Crystal record: In3TiSn2O6 (C2/c)

In3TiSn2O6 was modelled from InSnO2 (R-3m) by replacing 33.3% of the Sn by Ti in an ordered pattern, then rearranging the Ti and Sn atoms into a pattern of space group C2/c.

We optimised the atoms and lattice with plane-wave r2SCAN in our DFT code, keeping the symmetry. We then ran the hybrid HSE06 (our DFT code) on the result. For comparison we relaxed it with PBEsol (our DFT code).

Computing times, on virtual CPUs of a shared AMD EPYC server
Method | k-points | One run
r2SCAN (our DFT code) | 5×4×4 | 3 min on 2 CPUs
r2SCAN (VASP) | 5×4×4 | not given
PBEsol (our DFT code) | 5×4×4 | 86 s on 2 CPUs
r2SCAN (our DFT code, second run) | 5×4×4 | 2.5 min on 2 CPUs
HSE06 (our DFT code) | 5×4×4 | 6.5 min on 16 CPUs
HISS (our DFT code) | 5×4×4 | 11 min on 16 CPUs
PBEsol+DMFT (w2dynamics) | 6×4×4 | not given
One run is the wall time to compute the 24-atom cell from scratch, at fixed geometry with those k-points, plus any analysis of its bands, orbitals and charges, which differs between methods. DMFT's k-points and times are for primitive cells, which can have fewer atoms, and one run covers its bands and all the iterations of its loop.

r2SCAN tends to overstate a metal's moments. HSE06 tends to make a metal's bands too wide and its moments too large, so a GGA is often nearer to measurement. The density of states is a broadened average over interpolated bands, and can be 20% or more from the value at the Fermi level itself. The spins were started parallel, and another order may lie lower. The k-mesh alone can make changes of about 3% in the density of states, so its trend here is hardly resolved.

Property | Method and value
Formation energy (eV/atom) | r2SCAN gives −1.543, PBEsol gives −1.407
Spin moment per atom (μB) | r2SCAN gives 0.07, HSE06 gives 0.08, PBEsol gives 0.05
Volume per atom (Å³) | r2SCAN gives 15.17, PBEsol gives 15.14
Density of states within 0.4 eV of E_F (states/eV per atom) | r2SCAN gives 0.17, HSE06 gives 0.12, PBEsol gives 0.23

It has no band gap in r2SCAN, and the states at the Fermi level are mainly Ti d and Sn p. It has none in HSE06 or HISS either. Dynamical mean-field theory (PBEsol+DMFT in w2dynamics; U = 4.6 eV and J = 0.57 eV on Ti d; a static U of 8 eV on O p) describes the paramagnet at 600 K. Such results depend on U and J, and some true Mott insulators stay metals. The paramagnet is a Fermi liquid. It has a mass enhancement of 1.5 and no large unscreened d moment.

At 0 K, the machine-learned potential MACE-MPA-0 finds it unstable, with imaginary vibration at the zone centre (down to 40i cm⁻¹). In r2SCAN another ordering, of space group C2/m, lies 5 meV/atom lower.

Monoclinic, C2/c (No. 15), with a = 13.280 Å, b = 9.760 Å, c = 5.671 Å, β = 97.8°
O 8f (0.1474, 0.412, 0.298), 8f (0.1795, 0.078, 0.315), 8f (0.3291, 0.258, 0.195)
In 4d (1/4, 3/4, 0), 8f (0.2596, 0.084, 0.007)
Ti 4e (0, 0.399, 1/4)
Sn 4e (0, 0.086, 1/4), 4e (0, 0.724, 1/4)